Na2BaSiSe4 (I-42m)

The starting structure is a calculated one, made by putting other elements into a structure from the Materials Project or the Crystallography Open Database and relaxing it with the learned potential PET-OMat.

How was it computed?
The geometry is from r2SCAN (our DFT code, 500 eV cutoff) under symmetry constraints. Single-point runs followed with the hybrid HSE06 (our DFT code). Values from PBEsol (our DFT code) and the machine-learned potential PET-OMAD-S+D3(BJ) follow a separate relaxation.

Computing times, on virtual CPUs of a shared AMD EPYC server
Method | k-points | One run
r2SCAN (our DFT code) | 5×5×5 | 56 s on 1 CPU
PBEsol (our DFT code) | 5×5×5 | 37 s on 1 CPU
mBEEF (VASP) | 5×5×5 | not given
SCAN (VASP) | 5×5×5 | not given
HSE06 (our DFT code) | 3×3×3 | 59 s on 1 CPU
HISS (our DFT code) | 3×3×3 | 63 s on 1 CPU
PET-OMAD-S+D3(BJ) | n/a | under 1 s on 1 CPU
One run is the wall time to compute the 8-atom cell from scratch, at fixed geometry with those k-points, plus any analysis of its bands, orbitals and charges, which differs between methods.

What does the calculation predict?
Property | r2SCAN | HSE06 | PBEsol | PET-OMAD-S+D3(BJ)
Band gap (eV) | 2.67 | 3.17 | 2.18 | n/a
Formation energy (eV/atom) | −1.378 | n/a | −1.164 | −1.157
Volume per atom (Å³) | 28.14 | n/a | 27.34 | 26.03
Mean static permittivity | 9.9 | n/a | 11.2 | n/a
Harmonic-mean electron mass (m_e) | 0.446 | n/a | 0.434 | n/a
Harmonic-mean hole mass (m_e) | 1.02 | n/a | 0.96 | n/a
Long-wavelength refractive index | 2.12 | n/a | 2.26 | n/a
Highest TO phonon at Γ (cm⁻¹) | 407 | n/a | 402 | 408

In r2SCAN the gap is direct; the valence edge is mainly Se p.

What is known of its stability?
At 0 K, r2SCAN finds no imaginary vibration at the zone centre, though PBEsol finds almost no stiffness against one strain.

Where are the atoms?
data_Na2BaSiSe4
_symmetry_space_group_name_H-M 'I-42m'
_symmetry_Int_Tables_number 121
_cell_length_a 7.427
_cell_length_b 7.427
_cell_length_c 8.161
_cell_angle_alpha 90
_cell_angle_beta 90
_cell_angle_gamma 90
loop_
_atom_site_label
_atom_site_fract_x
_atom_site_fract_y
_atom_site_fract_z
Na1 0 0.5 0.25
Si1 0 0 0.5
Se1 0.1804 0.1804 0.3439
Ba1 0 0 0

Si has 4 Se at 2.28 Å.